Relaxed structures: BAlAsSb

In BAlAsSb, every Sb atom was replaced by N or Bi. Each began in the structure of BAlAsSb, and the atoms and the lattice relaxed within its symmetry.

BAlAsBi (P3m1), relaxed in PBE (GPAW):
{"group": "P3m1", "cell": {"a": 3.952, "c": 6.642}, "sites": [["Al", "1a", 0, 0, 0.9799], ["As", "1b", "1/3", "2/3", 0.844], ["B", "1b", "1/3", "2/3", 0.5257], ["Bi", "1a", 0, 0, 0.4002]]}

BAlAsBi (P3m1), held on the lattice of BAlAsSb, relaxed in PBE (GPAW):
{"group": "P3m1", "cell": {"a": 3.86, "c": 6.53}, "sites": [["Al", "1a", 0, 0, 0.9824], ["As", "1b", "1/3", "2/3", 0.8437], ["B", "1b", "1/3", "2/3", 0.5247], ["Bi", "1a", 0, 0, 0.3991]]}
